Relaxed structures: Ba3SiO5

In Ba3SiO5, one Si atom in 4 was replaced by W or Ir. All runs used one cell of 36 atoms, in which the atoms and the lattice relaxed.

W substituting for Si in Ba3SiO5 (I4/mcm), 1 in 4, relaxed in HSE06:
36
Lattice="0.0435 7.4063 -0.0001 7.3134 0.0434 -0.0001 0.0002 0.0001 -11.5984" pbc="T T T"
O 3.679 3.724 -11.267
O 0.469 2.401 -9.959
O 6.89 5.047 -9.959
O 4.712 0.804 -9.703
O 2.646 6.645 -9.704
W 0.023 3.702 -8.724
Ba 3.679 3.722 -8.731
Si 3.701 7.427 -8.711
Ba 0.044 7.406 -8.622
O 2.882 1.084 -7.713
O 4.476 6.363 -7.713
O 6.707 2.556 -7.443
O 0.651 4.892 -7.443
Ba 5.035 1.371 -5.766
Ba 2.323 6.076 -5.766
O 0.044 7.405 -5.814
Ba 1.401 2.318 -5.683
Ba 5.957 5.13 -5.683
O 3.679 3.724 -5.545
O 2.592 0.767 -3.917
O 6.527 2.709 -3.883
O 0.831 4.738 -3.882
O 4.765 6.68 -3.917
Ba 0.044 7.405 -3.006
Si 0.022 3.702 -2.896
Ba 3.679 3.724 -2.931
Si 3.701 7.427 -2.922
O 4.382 1.106 -1.935
O 1.083 2.924 -1.913
O 6.275 4.524 -1.913
O 2.976 6.342 -1.935
O 0.044 7.405 -0.429
Ba 5.895 2.311 -0.17
Ba 1.464 5.136 -0.17
Ba 2.249 1.347 -0.042
Ba 5.108 6.1 -0.042

W substituting for Si in Ba3SiO5 (I4/mcm), 1 in 4, relaxed in PBEsol:
36
Lattice="0.0321 7.3018 0.0001 7.2207 0.0321 0.0002 -0.0003 -0.0002 -11.5544" pbc="T T T"
O 3.626 3.666 -11.27
O 0.503 2.357 -9.924
O 6.748 4.973 -9.923
O 4.62 0.864 -9.677
O 2.633 6.466 -9.674
W 0.016 3.649 -8.69
Ba 3.626 3.668 -8.716
Si 3.643 7.317 -8.675
Ba 0.032 7.3 -8.595
O 2.769 1.034 -7.67
O 4.485 6.299 -7.669
O 6.614 2.477 -7.417
O 0.641 4.853 -7.417
Ba 4.949 1.32 -5.744
Ba 1.369 2.306 -5.665
Ba 5.885 5.025 -5.664
Ba 2.305 6.012 -5.744
O 0.033 7.3 -5.741
O 3.627 3.666 -5.568
O 2.587 0.828 -3.907
O 6.375 2.681 -3.883
O 0.879 4.651 -3.883
O 4.666 6.504 -3.907
Ba 0.033 7.301 -2.962
Si 0.017 3.65 -2.89
Ba 3.627 3.666 -2.943
Si 3.643 7.317 -2.908
O 4.402 1.058 -1.914
O 1.042 2.815 -1.899
O 6.212 4.517 -1.9
O 2.851 6.273 -1.914
O 0.033 7.301 -0.371
Ba 5.839 2.304 -0.163
Ba 1.414 5.028 -0.163
Ba 2.25 1.301 -0.043
Ba 5.004 6.031 -0.044

W substituting for Si in Ba3SiO5 (I4/mcm), 1 in 4, relaxed in r2SCAN:
36
Lattice="0.0282 7.3784 0 7.2928 0.0283 -0.0001 0.0002 -0.0001 -11.6153" pbc="T T T"
O 3.662 3.702 -11.364
O 0.512 2.402 -9.975
O 6.81 5.002 -9.976
O 4.638 0.879 -9.715
O 2.684 6.525 -9.713
Ba 3.663 3.702 -8.756
W 0.015 3.688 -8.734
Ba 0.028 7.377 -8.66
Si 3.675 7.392 -8.721
O 2.79 1.014 -7.724
O 4.533 6.392 -7.723
O 6.692 2.505 -7.46
O 0.629 4.899 -7.459
Ba 5.003 1.331 -5.776
Ba 2.319 6.073 -5.777
Ba 1.383 2.324 -5.687
Ba 5.939 5.08 -5.687
O 0.029 7.378 -5.74
O 3.661 3.702 -5.641
O 2.645 0.848 -3.913
O 6.432 2.732 -3.891
O 0.891 4.672 -3.89
O 4.676 6.558 -3.914
Ba 3.66 3.702 -2.958
Ba 0.029 7.377 -2.964
Si 0.014 3.688 -2.906
Si 3.675 7.391 -2.922
O 4.461 1.034 -1.934
O 1.022 2.838 -1.922
O 6.299 4.567 -1.923
O 2.862 6.369 -1.935
O 0.029 7.377 -0.336
Ba 5.899 2.323 -0.167
Ba 1.424 5.081 -0.167
Ba 2.274 1.317 -0.042
Ba 5.049 6.088 -0.044

W substituting for Si in Ba3SiO5 (I4/mcm), 1 in 4, relaxed in r2SCAN+D3(BJ)-ATM:
36
Lattice="0.0243 7.3451 0 7.2595 0.0244 -0.0001 0.0001 0 -11.5925" pbc="T T T"
O 3.643 3.684 -11.364
O 0.525 2.393 -9.957
O 6.76 4.974 -9.957
O 4.606 0.894 -9.696
O 2.678 6.473 -9.694
Si 3.63 0.012 -8.704
W 0.013 3.671 -8.715
Ba 3.644 3.684 -8.737
Ba 0.024 7.344 -8.651
O 2.758 0.999 -7.709
O 4.528 6.37 -7.708
O 6.658 2.483 -7.446
O 0.626 4.886 -7.446
Ba 4.974 1.316 -5.765
Ba 2.31 6.051 -5.766
Ba 1.372 2.319 -5.676
O 3.642 3.684 -5.658
Ba 5.913 5.049 -5.675
O 0.025 7.344 -5.708
O 2.647 0.866 -3.904
O 6.381 2.725 -3.884
O 0.904 4.642 -3.885
O 4.638 6.501 -3.904
Ba 3.642 3.684 -2.955
Si 0.013 3.671 -2.902
Ba 0.025 7.344 -2.947
Si 3.655 7.356 -2.915
O 4.464 1.015 -1.929
O 1.006 2.806 -1.919
O 6.278 4.562 -1.92
O 2.82 6.352 -1.93
O 0.025 7.344 -0.312
Ba 5.878 2.319 -0.165
Ba 1.407 5.048 -0.165
Ba 2.273 1.304 -0.042
Ba 5.013 6.064 -0.043

Ir substituting for Si in Ba3SiO5 (I4/mcm), 1 in 4, spin-polarized, relaxed in HSE06:
{"group": "P-42m", "cell": {"a": 7.258, "c": 11.657}, "sites": [["Ba", "2e", 0, 0.5, 0], ["Ba", "2f", 0, 0.5, 0.5], ["Ba", "4n", 0.1847, 0.1847, 0.7586], ["Ba", "4n", 0.3188, 0.3188, 0.244], ["Ir", "1c", 0, 0, 0.5], ["O", "4m", 0, 0.5, 0.2462], ["O", "4n", 0.1245, 0.1245, 0.3812], ["O", "4n", 0.128, 0.128, 0.0841], ["O", "4n", 0.3707, 0.3707, 0.5837], ["O", "4n", 0.373, 0.373, 0.9153], ["Si", "1a", 0, 0, 0], ["Si", "1b", 0.5, 0.5, 0.5], ["Si", "1d", 0.5, 0.5, 0]]}

Ir substituting for Si in Ba3SiO5 (I4/mcm), 1 in 4, spin-polarized, relaxed in PBEsol:
{"group": "P-42m", "cell": {"a": 7.172, "c": 11.628}, "sites": [["Ba", "2e", 0, 0.5, 0], ["Ba", "2f", 0, 0.5, 0.5], ["Ba", "4n", 0.1837, 0.1837, 0.7583], ["Ba", "4n", 0.3207, 0.3207, 0.2441], ["Ir", "1c", 0, 0, 0.5], ["O", "4m", 0, 0.5, 0.2465], ["O", "4n", 0.1256, 0.1256, 0.38], ["O", "4n", 0.1303, 0.1303, 0.0849], ["O", "4n", 0.3685, 0.3685, 0.5845], ["O", "4n", 0.3708, 0.3708, 0.9146], ["Si", "1a", 0, 0, 0], ["Si", "1b", 0.5, 0.5, 0.5], ["Si", "1d", 0.5, 0.5, 0]]}

Ir substituting for Si in Ba3SiO5 (I4/mcm), 1 in 4, spin-polarized, relaxed in r2SCAN:
{"group": "P-42m", "cell": {"a": 7.253, "c": 11.689}, "sites": [["Ba", "2e", 0, 0.5, 0], ["Ba", "2f", 0, 0.5, 0.5], ["Ba", "4n", 0.184, 0.184, 0.7586], ["Ba", "4n", 0.3203, 0.3203, 0.2441], ["Ir", "1c", 0, 0, 0.5], ["O", "4m", 0, 0.5, 0.2465], ["O", "4n", 0.125, 0.125, 0.3806], ["O", "4n", 0.1284, 0.1284, 0.0839], ["O", "4n", 0.3705, 0.3705, 0.5837], ["O", "4n", 0.3726, 0.3726, 0.9156], ["Si", "1a", 0, 0, 0], ["Si", "1b", 0.5, 0.5, 0.5], ["Si", "1d", 0.5, 0.5, 0]]}

Ir substituting for Si in Ba3SiO5 (I4/mcm), 1 in 4, spin-polarized, relaxed in r2SCAN+D3(BJ)-ATM:
{"group": "P-42m", "cell": {"a": 7.224, "c": 11.668}, "sites": [["Ba", "2e", 0, 0.5, 0], ["Ba", "2f", 0, 0.5, 0.5], ["Ba", "4n", 0.1837, 0.1837, 0.7586], ["Ba", "4n", 0.3209, 0.3209, 0.2441], ["Ir", "1c", 0, 0, 0.5], ["O", "4m", 0, 0.5, 0.2466], ["O", "4n", 0.1256, 0.1256, 0.3806], ["O", "4n", 0.1289, 0.1289, 0.084], ["O", "4n", 0.37, 0.37, 0.5837], ["O", "4n", 0.3721, 0.3721, 0.9156], ["Si", "1a", 0, 0, 0], ["Si", "1b", 0.5, 0.5, 0.5], ["Si", "1d", 0.5, 0.5, 0]]}
